Relaxed structures: In5GaSe3S3

One point defect at a time was put into In5GaSe3S3: Se-on-S antisite (site 3 of 3); In interstitial. The perfect cell has 36 atoms. Its lattice was held, and the atoms relaxed.

In5GaSe3S3 (P1), relaxed in r2SCAN+D3(BJ):
36
Lattice="2.2146 -3.8861 -8.2702 10.1426 1.9431 0.049 -2.2146 -7.7723 8.2702" pbc="T T T"
In 2.191 -3.887 -5.668
In 8.995 -3.886 -5.455
In 5.594 -1.943 -5.469
S 10.148 -1.943 -4.356
Se 3.266 -5.83 -4.272
Se 3.266 -1.944 -4.272
Se 6.738 -3.886 -4.136
Se 8.042 -5.829 -1.211
Se 8.042 -1.943 -1.211
S 4.507 -7.772 -1.142
S 4.507 -3.886 -1.142
S 4.507 0 -1.142
S 1.045 -9.715 -0.991
S 1.045 -5.829 -0.991
S 1.045 -1.943 -0.991
In 3.379 -9.715 0.022
Ga 0.024 -7.772 -0.03
In 6.769 -7.772 0.037
In 3.379 -5.829 0.022
Ga 0.024 -3.885 -0.03
In 6.769 -3.886 0.037
In 3.379 -1.943 0.022
In 6.769 0 0.037
In -0.023 -7.773 2.602
In -0.023 -3.887 2.602
In 6.781 -7.772 2.815
In 3.379 -5.829 2.802
In 6.781 -3.886 2.815
In 3.379 -1.943 2.802
S 7.933 -5.829 3.914
S 7.933 -1.943 3.914
Se 1.051 -5.83 3.999
Se 4.523 -7.772 4.134
Se 4.523 -3.886 4.134
Se 5.827 -5.829 7.059
Ga -2.191 -7.772 8.24

In5GaSe3S3 (P1), relaxed in rVV10:
36
Lattice="2.2573 -3.9703 -8.2015 10.365 1.9851 0.0558 -2.2573 -7.9405 8.2015" pbc="T T T"
In 2.24 -3.97 -5.581
In 9.193 -3.971 -5.364
In 5.704 -1.985 -5.393
S 10.369 -5.956 -4.255
S 10.369 -1.985 -4.255
Se 3.334 -5.955 -4.16
Se 3.334 -1.985 -4.16
Se 6.878 -3.97 -4.041
Se 8.219 -5.956 -1.26
Se 8.219 -1.986 -1.26
S 4.607 -7.941 -1.186
S 4.607 -3.97 -1.186
S 4.607 0 -1.186
S 1.07 -9.926 -1.052
S 1.07 -5.956 -1.052
S 1.07 -1.985 -1.052
Ga 0.031 -7.94 -0.064
Ga 0.031 -3.97 -0.064
In 3.446 -9.926 -0.018
In 6.917 -7.941 0.012
In 3.446 -5.955 -0.018
In 6.917 -3.971 0.012
In 3.446 -1.985 -0.018
In 6.917 0 0.012
In -0.017 -7.941 2.62
In -0.017 -3.97 2.62
In 6.936 -7.941 2.837
In 3.447 -5.955 2.808
In 6.936 -3.971 2.837
In 3.447 -1.985 2.808
S 8.112 -5.956 3.947
Se 1.077 -5.955 4.042
Se 4.62 -7.94 4.16
Se 4.62 -3.97 4.16
Se 5.961 -5.956 6.942
Ga -2.226 -7.94 8.138

A neutral Se-on-S antisite (site 3 of 3) in In5GaSe3S3 (P1), 36-atom cell, relaxed in r2SCAN+D3(BJ):
36
Lattice="2.2146 -3.8861 -8.2702 10.1426 1.9431 0.049 -2.2146 -7.7723 8.2702" pbc="T T T"
In 2.189 -3.874 -5.674
In 5.604 -1.942 -5.47
In 9.002 -3.887 -5.449
S 10.151 -1.941 -4.353
Se 3.267 -5.828 -4.297
Se 3.279 -1.943 -4.272
Se 6.742 -3.885 -4.135
Se 8.04 -5.833 -1.201
Se 8.018 -1.961 -1.204
S 4.495 -7.764 -1.138
S 4.518 -3.905 -1.139
Se 1.05 -1.943 -1.13
S 4.533 0.011 -1.138
S 1.047 -9.692 -0.995
S 1.038 -5.852 -0.996
In 3.381 -9.716 0.022
Ga 10.147 -9.661 0.017
Ga 0.021 -7.774 -0.022
In 6.75 -7.764 0.047
In 3.367 -5.828 0.032
Ga 10.143 -1.995 0.02
In 3.424 -1.943 0.024
In 6.786 0.005 0.046
In 6.763 -3.901 0.054
In -0.02 -7.771 2.608
In -0.028 -3.9 2.601
In 6.778 -7.77 2.823
In 3.377 -5.83 2.812
In 6.779 -3.888 2.829
In 3.393 -1.944 2.798
S 7.936 -5.83 3.922
S 7.935 -1.945 3.924
Se 1.052 -5.831 4.012
Se 4.524 -7.772 4.145
Se 4.52 -3.886 4.145
Se 5.808 -5.808 7.063

A neutral Se-on-S antisite (site 3 of 3) in In5GaSe3S3 (P1), 36-atom cell, relaxed in rVV10:
36
Lattice="2.2573 -3.9703 -8.2015 10.365 1.9851 0.0558 -2.2573 -7.9405 8.2015" pbc="T T T"
In 2.234 -3.959 -5.587
In 9.197 -3.973 -5.359
In 5.714 -1.988 -5.394
S 10.369 -1.983 -4.25
Se 3.332 -5.954 -4.183
S 10.367 -5.957 -4.243
Se 3.346 -1.985 -4.162
Se 6.881 -3.971 -4.038
Se 8.22 -5.959 -1.251
Se 8.196 -2.005 -1.252
S 4.596 -7.932 -1.184
S 4.618 -3.991 -1.184
Se 1.074 -1.986 -1.201
S 4.635 0.012 -1.183
S 1.075 -9.901 -1.052
S 1.066 -5.98 -1.054
Ga 0.031 -7.941 -0.054
In 3.455 -9.925 -0.015
In 6.9 -7.931 0.018
In 3.438 -5.955 -0.004
In 6.91 -3.986 0.028
In 3.494 -1.985 -0.018
Ga 10.374 -2.041 -0.005
In 6.936 0.006 0.02
In -0.017 -7.939 2.627
In -0.026 -3.984 2.622
In 6.934 -7.938 2.841
In 3.44 -5.953 2.822
In 6.932 -3.971 2.849
In 3.458 -1.985 2.805
S 8.112 -5.956 3.955
Se 1.073 -5.957 4.058
Se 4.62 -7.941 4.162
Se 4.615 -3.969 4.17
Se 5.944 -5.934 6.944
Ga 8.121 -5.897 8.193

A neutral In interstitial in In5GaSe3S3 (P1), 36-atom cell, relaxed in r2SCAN+D3(BJ):
37
Lattice="2.2146 -3.8861 -8.2702 10.1426 1.9431 0.049 -2.2146 -7.7723 8.2702" pbc="T T T"
In 2.199 -3.812 -5.916
In 5.669 -1.944 -5.56
In 8.98 -3.966 -5.506
Se 3.273 -5.808 -4.493
S 10.147 -1.935 -4.539
Se 3.322 -1.957 -4.371
S 10.127 -5.786 -4.218
Se 6.759 -3.848 -4.124
In 2.021 -3.957 -2.578
S 4.474 -7.728 -1.175
Se 8.026 -5.806 -1.203
Se 8.077 -1.972 -1.225
S 4.529 0.006 -1.219
S 1.052 -9.66 -1.103
S 4.541 -3.91 -1.005
S 1.049 -1.858 -0.872
S 1.026 -5.953 -0.793
In 3.38 -9.715 -0.072
In 6.733 -7.74 -0.001
Ga 0.011 -3.913 0.026
In 6.784 -0.031 -0.013
Ga 10.121 -5.941 0.062
In 6.861 -3.866 0.146
In 3.444 -1.871 0.055
In 3.408 -5.879 0.164
In -0.096 -7.763 2.623
In -0.119 -3.977 2.624
In 6.739 -7.689 2.772
In 3.493 -1.932 2.798
In 3.373 -5.842 2.92
In 6.848 -3.887 2.928
S 7.922 -5.877 4.042
Se 1.022 -5.853 4.055
Se 4.535 -7.824 4.165
Se 4.539 -3.875 4.186
Se 5.76 -5.806 7.015
Ga 7.941 -5.703 8.106

A neutral In interstitial in In5GaSe3S3 (P1), 36-atom cell, relaxed in rVV10:
37
Lattice="2.2573 -3.9703 -8.2015 10.365 1.9851 0.0558 -2.2573 -7.9405 8.2015" pbc="T T T"
In 2.255 -3.885 -5.888
In 5.803 -1.989 -5.507
In 9.167 -4.06 -5.414
S 10.365 -1.976 -4.491
Se 3.349 -5.934 -4.426
Se 3.414 -1.999 -4.296
S 10.337 -5.913 -4.1
Se 6.897 -3.927 -4.018
In 2.055 -4.045 -2.54
Se 8.2 -5.924 -1.253
Se 8.24 -2.019 -1.272
S 4.639 0.006 -1.278
S 1.08 -9.848 -1.171
S 4.575 -7.883 -1.231
S 4.639 -3.999 -1.021
S 1.075 -1.889 -0.896
S 1.046 -6.097 -0.808
In 3.462 -9.922 -0.133
In 6.877 -7.899 -0.035
Ga 10.338 -6.073 0.044
In 3.528 -1.894 0.028
In 6.932 -0.03 -0.036
In 7 -3.953 0.13
Ga 10.349 -2.017 0.078
In 3.483 -6.022 0.155
In -0.092 -7.938 2.644
In -0.125 -4.071 2.668
In 6.888 -7.847 2.782
In 3.58 -1.972 2.812
In 3.441 -5.978 2.952
In 7.002 -3.976 2.96
Se 1.047 -5.99 4.11
S 8.102 -6.009 4.08
Se 4.641 -8.004 4.194
Se 4.636 -3.961 4.22
Se 5.88 -5.93 6.892
Ga 8.13 -5.813 7.962
